Relaxed structures: Mg3Sn3Se2Te4

A uniaxial stress strained Mg3Sn3Se2Te4 along [001]. Positive strain is tensile. Indices refer to the conventional cell of the ordered crystal (C2/m). The atoms and the rest of the lattice relaxed, so that the only stress is the imposed one.

Mg3Sn3Se2Te4 (C2/m), relaxed in HSE06 (VASP):
{"group": "C2/m", "cell": {"a": 18.588, "b": 4.277, "c": 8.633, "beta": 103.83}, "sites": [["Mg", "2c", 0, 0, 0.5], ["Mg", "4i", 0.1768, 0.5, 0.8728], ["Se", "4i", 0.1727, 0, 0.0645], ["Sn", "2a", 0, 0, 0], ["Sn", "4i", 0.1665, 0.5, 0.3362], ["Te", "4i", 0.0118, 0.5, 0.7412], ["Te", "4i", 0.1636, 0, 0.5906]]}

Mg3Sn3Se2Te4 (C2/m), relaxed in r2SCAN (VASP):
{"group": "C2/m", "cell": {"a": 18.645, "b": 4.287, "c": 8.686, "beta": 104.07}, "sites": [["Mg", "2c", 0, 0, 0.5], ["Mg", "4i", 0.1768, 0.5, 0.8746], ["Se", "4i", 0.1731, 0, 0.0634], ["Sn", "2a", 0, 0, 0], ["Sn", "4i", 0.1661, 0.5, 0.3371], ["Te", "4i", 0.012, 0.5, 0.7413], ["Te", "4i", 0.1636, 0, 0.5895]]}

Mg3Sn3Se2Te4 (C2/m), relaxed in SOGGA11 (VASP):
{"group": "C2/m", "cell": {"a": 18.385, "b": 4.255, "c": 8.433, "beta": 102.71}, "sites": [["Mg", "2c", 0, 0, 0.5], ["Mg", "4i", 0.1767, 0.5, 0.8565], ["Se", "4i", 0.1696, 0, 0.068], ["Sn", "2a", 0, 0, 0], ["Sn", "4i", 0.1658, 0.5, 0.3229], ["Te", "4i", 0.01, 0.5, 0.7416], ["Te", "4i", 0.1636, 0, 0.5931]]}

Mg3Sn3Se2Te4 (C2/m), +1% uniaxial strain along [001], relaxed in HSE06 (VASP):
{"group": "C2/m", "cell": {"a": 18.56, "b": 4.266, "c": 8.725, "beta": 103.98}, "sites": [["Mg", "2c", 0, 0, 0.5], ["Mg", "4i", 0.1768, 0.5, 0.8767], ["Se", "4i", 0.1728, 0, 0.0648], ["Sn", "2a", 0, 0, 0], ["Sn", "4i", 0.1662, 0.5, 0.3389], ["Te", "4i", 0.0123, 0.5, 0.7415], ["Te", "4i", 0.1634, 0, 0.5895]]}

Mg3Sn3Se2Te4 (C2/m), +1% uniaxial strain along [001], relaxed in PBEsol (VASP):
{"group": "C2/m", "cell": {"a": 18.457, "b": 4.228, "c": 8.604, "beta": 103.57}, "sites": [["Mg", "2c", 0, 0, 0.5], ["Mg", "4i", 0.1764, 0.5, 0.8655], ["Se", "4i", 0.1716, 0, 0.0666], ["Sn", "2a", 0, 0, 0], ["Sn", "4i", 0.1663, 0.5, 0.3314], ["Te", "4i", 0.0107, 0.5, 0.7413], ["Te", "4i", 0.1635, 0, 0.593]]}

Mg3Sn3Se2Te4 (C2/m), +1% uniaxial strain along [001], relaxed in r2SCAN (VASP):
{"group": "C2/m", "cell": {"a": 18.619, "b": 4.278, "c": 8.769, "beta": 104.2}, "sites": [["Mg", "2c", 0, 0, 0.5], ["Mg", "4i", 0.1768, 0.5, 0.8783], ["Se", "4i", 0.1732, 0, 0.0636], ["Sn", "2a", 0, 0, 0], ["Sn", "4i", 0.1658, 0.5, 0.3396], ["Te", "4i", 0.0124, 0.5, 0.7417], ["Te", "4i", 0.1634, 0, 0.5886]]}

Mg3Sn3Se2Te4 (C2/m), +1% uniaxial strain along [001], relaxed in SOGGA11 (VASP):
{"group": "C2/m", "cell": {"a": 18.381, "b": 4.228, "c": 8.518, "beta": 102.83}, "sites": [["Mg", "2c", 0, 0, 0.5], ["Mg", "4i", 0.1763, 0.5, 0.8571], ["Se", "4i", 0.1699, 0, 0.0687], ["Sn", "2a", 0, 0, 0], ["Sn", "4i", 0.1659, 0.5, 0.3237], ["Te", "4i", 0.0099, 0.5, 0.7418], ["Te", "4i", 0.1634, 0, 0.5933]]}

Mg3Sn3Se2Te4 (C2/m), +2% uniaxial strain along [001], relaxed in HSE06 (VASP):
{"group": "C2/m", "cell": {"a": 18.531, "b": 4.258, "c": 8.811, "beta": 104.12}, "sites": [["Mg", "2c", 0, 0, 0.5], ["Mg", "4i", 0.1768, 0.5, 0.8806], ["Se", "4i", 0.173, 0, 0.0653], ["Sn", "2a", 0, 0, 0], ["Sn", "4i", 0.1659, 0.5, 0.3414], ["Te", "4i", 0.0128, 0.5, 0.742], ["Te", "4i", 0.1631, 0, 0.5883]]}

Mg3Sn3Se2Te4 (C2/m), +2% uniaxial strain along [001], relaxed in PBEsol (VASP):
{"group": "C2/m", "cell": {"a": 18.44, "b": 4.21, "c": 8.689, "beta": 103.7}, "sites": [["Mg", "2c", 0, 0, 0.5], ["Mg", "4i", 0.1764, 0.5, 0.8675], ["Se", "4i", 0.1717, 0, 0.067], ["Sn", "2a", 0, 0, 0], ["Sn", "4i", 0.1662, 0.5, 0.3331], ["Te", "4i", 0.0109, 0.5, 0.7416], ["Te", "4i", 0.1633, 0, 0.5927]]}

Mg3Sn3Se2Te4 (C2/m), +2% uniaxial strain along [001], relaxed in r2SCAN (VASP):
{"group": "C2/m", "cell": {"a": 18.59, "b": 4.272, "c": 8.856, "beta": 104.35}, "sites": [["Mg", "2c", 0, 0, 0.5], ["Mg", "4i", 0.1768, 0.5, 0.8823], ["Se", "4i", 0.1734, 0, 0.0639], ["Sn", "2a", 0, 0, 0], ["Sn", "4i", 0.1654, 0.5, 0.3421], ["Te", "4i", 0.0129, 0.5, 0.7421], ["Te", "4i", 0.1632, 0, 0.5873]]}

Mg3Sn3Se2Te4 (C2/m), +2% uniaxial strain along [001], relaxed in SOGGA11 (VASP):
{"group": "C2/m", "cell": {"a": 18.375, "b": 4.203, "c": 8.603, "beta": 102.95}, "sites": [["Mg", "2c", 0, 0, 0.5], ["Mg", "4i", 0.1761, 0.5, 0.8578], ["Se", "4i", 0.17, 0, 0.0694], ["Sn", "2a", 0, 0, 0], ["Sn", "4i", 0.166, 0.5, 0.3244], ["Te", "4i", 0.0099, 0.5, 0.742], ["Te", "4i", 0.1633, 0, 0.5933]]}

Mg3Sn3Se2Te4 (C2/m), +3% uniaxial strain along [001], relaxed in HSE06 (VASP):
{"group": "C2/m", "cell": {"a": 18.501, "b": 4.252, "c": 8.898, "beta": 104.26}, "sites": [["Mg", "2c", 0, 0, 0.5], ["Mg", "4i", 0.1767, 0.5, 0.8845], ["Se", "4i", 0.1733, 0, 0.0658], ["Sn", "2a", 0, 0, 0], ["Sn", "4i", 0.1655, 0.5, 0.3436], ["Te", "4i", 0.0133, 0.5, 0.7424], ["Te", "4i", 0.1629, 0, 0.5869]]}

Mg3Sn3Se2Te4 (C2/m), +3% uniaxial strain along [001], relaxed in PBEsol (VASP):
{"group": "C2/m", "cell": {"a": 18.421, "b": 4.193, "c": 8.774, "beta": 103.83}, "sites": [["Mg", "2c", 0, 0, 0.5], ["Mg", "4i", 0.1764, 0.5, 0.8699], ["Se", "4i", 0.1718, 0, 0.0674], ["Sn", "2a", 0, 0, 0], ["Sn", "4i", 0.166, 0.5, 0.3349], ["Te", "4i", 0.0112, 0.5, 0.7419], ["Te", "4i", 0.1632, 0, 0.5921]]}

Mg3Sn3Se2Te4 (C2/m), +3% uniaxial strain along [001], relaxed in r2SCAN (VASP):
{"group": "C2/m", "cell": {"a": 18.56, "b": 4.267, "c": 8.943, "beta": 104.49}, "sites": [["Mg", "2c", 0, 0, 0.5], ["Mg", "4i", 0.1768, 0.5, 0.8862], ["Se", "4i", 0.1736, 0, 0.0644], ["Sn", "2a", 0, 0, 0], ["Sn", "4i", 0.1651, 0.5, 0.3445], ["Te", "4i", 0.0134, 0.5, 0.7425], ["Te", "4i", 0.163, 0, 0.5859]]}

Mg3Sn3Se2Te4 (C2/m), +3% uniaxial strain along [001], relaxed in SOGGA11 (VASP):
{"group": "C2/m", "cell": {"a": 18.366, "b": 4.178, "c": 8.687, "beta": 103.08}, "sites": [["Mg", "2c", 0, 0, 0.5], ["Mg", "4i", 0.176, 0.5, 0.8584], ["Se", "4i", 0.1701, 0, 0.07], ["Sn", "2a", 0, 0, 0], ["Sn", "4i", 0.166, 0.5, 0.3251], ["Te", "4i", 0.0099, 0.5, 0.7422], ["Te", "4i", 0.1632, 0, 0.5934]]}

Mg3Sn3Se2Te4 (C2/m), +3% uniaxial strain along [001], other dimensions held, relaxed in HSE06 (VASP):
{"group": "C2/m", "cell": {"a": 18.612, "b": 4.278, "c": 8.898, "beta": 104.24}, "sites": [["Mg", "2c", 0, 0, 0.5], ["Mg", "4i", 0.1768, 0.5, 0.8857], ["Se", "4i", 0.1734, 0, 0.0649], ["Sn", "2a", 0, 0, 0], ["Sn", "4i", 0.1656, 0.5, 0.3442], ["Te", "4i", 0.0133, 0.5, 0.7424], ["Te", "4i", 0.1629, 0, 0.586]]}

Mg3Sn3Se2Te4 (C2/m), +3% uniaxial strain along [001], other dimensions held, relaxed in PBEsol (VASP):
{"group": "C2/m", "cell": {"a": 18.503, "b": 4.247, "c": 8.774, "beta": 103.84}, "sites": [["Mg", "2c", 0, 0, 0.5], ["Mg", "4i", 0.1765, 0.5, 0.8725], ["Se", "4i", 0.1721, 0, 0.067], ["Sn", "2a", 0, 0, 0], ["Sn", "4i", 0.166, 0.5, 0.3362], ["Te", "4i", 0.0114, 0.5, 0.7422], ["Te", "4i", 0.1632, 0, 0.5907]]}

Mg3Sn3Se2Te4 (C2/m), +3% uniaxial strain along [001], other dimensions held, relaxed in r2SCAN (VASP):
{"group": "C2/m", "cell": {"a": 18.677, "b": 4.286, "c": 8.943, "beta": 104.46}, "sites": [["Mg", "2c", 0, 0, 0.5], ["Mg", "4i", 0.1769, 0.5, 0.8871], ["Se", "4i", 0.1737, 0, 0.0635], ["Sn", "2a", 0, 0, 0], ["Sn", "4i", 0.1652, 0.5, 0.3448], ["Te", "4i", 0.0133, 0.5, 0.7424], ["Te", "4i", 0.1631, 0, 0.5853]]}

Mg3Sn3Se2Te4 (C2/m), +3% uniaxial strain along [001], other dimensions held, relaxed in SOGGA11 (VASP):
{"group": "C2/m", "cell": {"a": 18.412, "b": 4.255, "c": 8.687, "beta": 103.1}, "sites": [["Mg", "2c", 0, 0, 0.5], ["Mg", "4i", 0.1758, 0.5, 0.8589], ["Se", "4i", 0.1704, 0, 0.0702], ["Sn", "2a", 0, 0, 0], ["Sn", "4i", 0.1661, 0.5, 0.325], ["Te", "4i", 0.01, 0.5, 0.7428], ["Te", "4i", 0.163, 0, 0.5919]]}
